Computed properties of MgAl2TiO6 (P4/mmm)

This crystal was derived from BaAl2TiO6 (P4/mmm; itself made from LaAlO3 by substitution) by replacing Ba by Mg.

Method
We optimised the atoms and lattice with plane-wave PBEsol in VASP, keeping the symmetry. We then ran SCAN (VASP) on the result. For comparison we relaxed it with the machine-learned potential MACE-MPA-0.

Computing times, on virtual CPUs of a shared server
Method | k-points | One run
PBEsol (VASP) | 6×6×3 | 2 min on 1 CPU
SCAN (VASP) | 6×6×3 | 5.2 min on 1 CPU
MACE-MPA-0 | n/a | under 1 s on 1 CPU
One run is the wall time to compute the 10-atom cell from scratch, at fixed geometry with those k-points, plus any analysis of its bands, orbitals and charges, which differs between methods.

A machine-learned potential finds that this structure, once disturbed, distorts and gains at least 552 meV per atom.

Structure
Tetragonal, P4/mmm (No. 123), with a = 3.581 Å, c = 7.259 Å
O 4i (0, 1/2, 0.221), 1a (0, 0, 0), 1b (0, 0, 1/2)
Al 2g (0, 0, 0.248)
Ti 1c (1/2, 1/2, 0)
Mg 1d (1/2, 1/2, 1/2)

Al has 6 O at 1.80 to 1.83 Å.

Properties
Property | Method and value
Band gap (eV) | PBEsol gives 0.46, SCAN gives 0.61
Formation energy (eV/atom) | PBEsol gives −2.481, MACE-MPA-0 gives −2.483
Volume per atom (Å³) | PBEsol gives 9.31, MACE-MPA-0 gives 9.55
Bulk modulus (GPa) | MACE-MPA-0 gives 192
Harmonic-mean hole mass (m_e) | PBEsol gives 0.69

In PBEsol the gap is indirect; the valence edge is mainly O p; the conduction edge is mainly Ti d.

Stability
At 0 K, MACE-MPA-0 finds it unstable, with imaginary vibration at the zone centre (down to 328i cm⁻¹).